Crystal record: K6FeSi2O8 (P-1)

The starting structure is that of Cs6NiSi2O8 (P-1), with Ni replaced by Fe, and Cs replaced by K.

VASP relaxed the atoms and the lattice in PBE+U, with PBE PAW potentials (O, Si, K_sv, Fe_pv), a 520 eV cutoff, Gaussian smearing of 0.05 eV, U = 5.3 eV on Fe d and 4×4×3 k-points along the computed cell's own vectors. r2SCAN was run once at that geometry, with no U, from the same starting spins. The spins are collinear and spin–orbit coupling is left out, so no moment has an orbital part. An atom's moment is the part within a sphere round it, so the atoms' moments needn't add up to the cell's. In a test, such moments on V to Ni lay typically 0.2 to 0.4 μB from measured ordered moments.

Computing times, on virtual CPUs of a shared server
Method | k-points | Work | Runs | Total CPU time
PBE+U (VASP) | 4×4×3 | 1 cell of 17 atoms, relaxed | 3 | 59 min
r2SCAN (VASP) | 4×4×3 | 1 cell of 17 atoms, fixed geometry | 1 | 47 min
A total includes any relaxation, mostly from another method's geometry, and further runs for band edges, spin states, other properties or references, whose cells and meshes can differ.

The PBE+U formation energy is against the pure elements, each relaxed by the same method but with no U on Fe. It includes the fitted corrections of Wang et al. (2021) that the Materials Project uses: −0.687 eV for each O and −2.256 eV for each Fe. In a test on known compounds, such values lay typically 0.05 eV per atom from measured enthalpies, and over 0.18 in one case of ten. It doesn't show whether the crystal is stable against other compounds.

Property | Method and value
Net spin moment of the 17-atom cell | PBE+U gives 4.00 μB, r2SCAN gives 4.00 μB
Formation energy | PBE+U gives −2.380 eV/atom
Volume | PBE+U gives 18.13 Å³ per atom

In PBE+U the state given has parallel spins, and a gap at the computed k-points. Its spins started with sizes of 5 μB on Fe. The crystal was relaxed from a start with parallel spins. No other order was tried, so the true one is left open. The relaxation kept the symmetry of the atoms and their starting spins. Any distortions of under 0.02 Å were then averaged out.

The crystal is triclinic (P-1). Its 17-atom cell in POSCAR format:
K6FeSi2O8
1.0
6.3194 0.0462 0.0874
2.3249 6.4083 0.272
0.2879 0.5782 7.6544
O Si K Fe
8 2 6 1
Direct
0.9861 0.4562 0.2435
0.7389 0.7709 0.5163
0.0139 0.5438 0.7565
0.4366 0.2704 0.1531
0.8312 0.9683 0.782
0.2611 0.2291 0.4837
0.5634 0.7296 0.8469
0.1688 0.0317 0.218
0.7791 0.7615 0.7343
0.2209 0.2385 0.2657
0.1967 0.6954 0.0237
0.7236 0.175 0.4347
0.8033 0.3046 0.9763
0.643 0.823 0.1685
0.357 0.177 0.8315
0.2764 0.825 0.5653
0 0.5 0.5

Spin moments in μB, in the same order of atoms:
PBE+U: 0.05 0.05 0.05 0.00 0.00 0.05 0.00 0.00 0.00 0.00 0.00 0.00 0.00 0.00 0.00 0.00 3.71
r2SCAN: 0.08 0.08 0.08 0.00 0.00 0.08 0.00 0.00 0.00 0.00 0.00 0.00 0.00 0.00 0.00 0.00 3.61